Crystal record: YScZnAg (P4mm)

This crystal was built from YScAuAg (P4mm) by replacing Au by Zn.

Our DFT code relaxed the cell in r2SCAN, with our DFT code's soft PAW datasets, plane waves to 500 eV, Gaussian smearing of 0.1 eV. A copy was also relaxed with PBEsol (our DFT code).

Computing times, on virtual CPUs of a shared Intel Xeon server
Method | k-points | One run
r2SCAN (our DFT code) | 12×12×6 | 2 min on 1 CPU
PBEsol (our DFT code) | 12×12×6 | 72 s on 1 CPU
SCAN+rVV10 (VASP) | 12×12×6 | not given
TPSS (VASP) | 12×12×6 | not given
HSE06 (our DFT code) | 10×10×5 | 1.9 min on 4 CPUs
HISS+SOC (our DFT code) | 10×10×5 | 3.6 min on 12 CPUs
One run is the wall time to compute the 4-atom cell from scratch, at fixed geometry with those k-points, plus any analysis of its bands, orbitals and charges, which differs between methods.

The plasma energy is the unscreened one, from the bands' slopes on the Fermi surface, which was sampled on a fine grid of its own, and not on the k-mesh. It is not the plasmon's energy, which is shifted by transitions between bands. Among metals that have been measured, Drude fits to optical data mostly come within 10% of such values for simple and noble metals. They are up to about 40% lower for transition metals and their compounds, and lower still for strongly correlated ones. The mean over directions is a root mean square, and can be far from the value in any one direction: here the values in the basal plane and along c differ by a factor of up to 1.6. The resistivity is only the part that phonons cause in a perfect, ordered crystal, by the Boltzmann equation with harmonic phonons and no thermal expansion. In tests, half of 74 compounds measured 1.1 to 2 times r2SCAN's value, or 1.2 to 2.1 times PBEsol's, in part from their defects. A quarter measured more, carbides often several times as much, and a few about a third less than was computed. The mean over directions is the inverse of the mean conductivity, and is near a polycrystal's value.

data_YScZnAg
_symmetry_space_group_name_H-M 'P4mm'
_symmetry_Int_Tables_number 99
_cell_length_a 3.476
_cell_length_b 3.476
_cell_length_c 6.995
_cell_angle_alpha 90
_cell_angle_beta 90
_cell_angle_gamma 90
loop_
_atom_site_label
_atom_site_fract_x
_atom_site_fract_y
_atom_site_fract_z
Sc1 0 0 0.4891
Y1 0 0 0.0018
Ag1 0.5 0.5 0.7166
Zn1 0.5 0.5 0.2735

Property | r2SCAN | PBEsol
Formation energy (eV/atom) | −0.357 | −0.343
Volume per atom (Å³) | 21.13 | 20.44
Resistivity from phonons at 300 K (mean over directions), in μΩ cm | 40.9 | 57.2
Drude plasma energy (mean over directions), in eV | 3.55 | 3.12

It has no band gap in r2SCAN, and the states at the Fermi level are mainly Y d and Sc d. It has none in HSE06 or HISS+SOC either.

At 0 K, r2SCAN finds no imaginary vibration in a supercell of 128 atoms.